Crystal record: Au5CuSn6 (C2/m)

The starting structure is that of AuSn (P6_3/mmc), with 1/6 of the Au replaced by Cu in one ordered arrangement.

Structure relaxed by PBEsol in a DFT program. Relaxed separately: the machine-learned potential MACE-MPA-0.

Computing times, on virtual CPUs of a shared Intel Xeon (Granite Rapids) server
Method | k-points | One run
PBEsol | 7×7×3 | 54 s on 4 CPUs
r2SCAN | 7×7×3 | 2.2 min on 2 CPUs
MACE-MPA-0 | n/a | under 1 s on 1 CPU
One run is the wall time to compute the 12-atom cell from scratch, at fixed geometry with those k-points, plus any analysis of its bands, orbitals and charges, which differs between methods.

The density of states is a broadened average over interpolated bands, and can be 20% or more from the value at the Fermi level itself.

The crystal is monoclinic, C2/m (No. 12), with a = 13.187 Å, b = 4.305 Å, c = 9.245 Å, β = 91.6°. Its sites are Cu 2a (0, 0, 0); Sn 4i (0.1380, 0, 0.529), 4i (0.4792, 0, 0.181), 4i (0.1949, 0, 0.136); Au 4i (0.1568, 0, 0.836), 2d (0, 1/2, 1/2), 4i (0.6694, 0, 0.331).

Property | PBEsol | MACE-MPA-0
Formation energy (eV/atom) | −0.189 | −0.159
Volume per atom (Å³) | 21.86 | 23.13
Bulk modulus (GPa) | n/a | 73
Density of states within 0.4 eV of E_F (states/eV per atom) | 0.38 | n/a
Highest phonon at Γ (cm⁻¹) | 205 | 179

It has no band gap in PBEsol.

At 0 K, PBEsol finds no imaginary vibration at the zone centre.